Tetragonal CaZrIn3Sn3 from first principles

The starting structure is that of CeSn3 (Pm-3m), with half of the Sn replaced by In and Ce replaced by equal parts of Ca and Zr in one ordered arrangement.

The geometry is from PBE (VASP, 520 eV cutoff) under symmetry constraints. Values from the machine-learned potential SevenNet-0 and SCAN (GPAW) follow a separate relaxation.

Computing times, on virtual CPUs of a shared server
Method | k-points | One run
PBE (VASP) | 8×8×4 | not given
SCAN (GPAW) | 8×8×4 | 3 min on 8 CPUs
SevenNet-0 | n/a | under 1 s on 1 CPU
One run is the wall time to compute the 8-atom cell from scratch, at fixed geometry with those k-points, plus any analysis of its bands, orbitals and charges, which differs between methods.

The density of states is a broadened average over interpolated bands, and can be 20% or more from the value at the Fermi level itself.

Formation energy (eV/atom): PBE gives −0.253, SevenNet-0 gives −0.296
Volume per atom (Å³): PBE gives 25.28, SevenNet-0 gives 25.37, SCAN gives 24.18
Density of states at E_F (states/eV per atom): PBE gives 0.50, SCAN gives 0.40

It has no band gap in PBE.

At 0 K, SevenNet-0 finds a vibration that is very soft or unstable.

The crystal is tetragonal (P4mm). Its primitive cell in POSCAR format:
CaZrIn3Sn3
1.0
4.5848 0 0
0 -4.5848 0
0 0 -9.6217
Ca Zr In Sn
1 1 3 3
Direct
0 0 0.0072
0 0 0.4848
0 0.5 0.7459
0.5 0.5 0.9926
0.5 0 0.7459
0 0.5 0.2571
0.5 0.5 0.5094
0.5 0 0.2571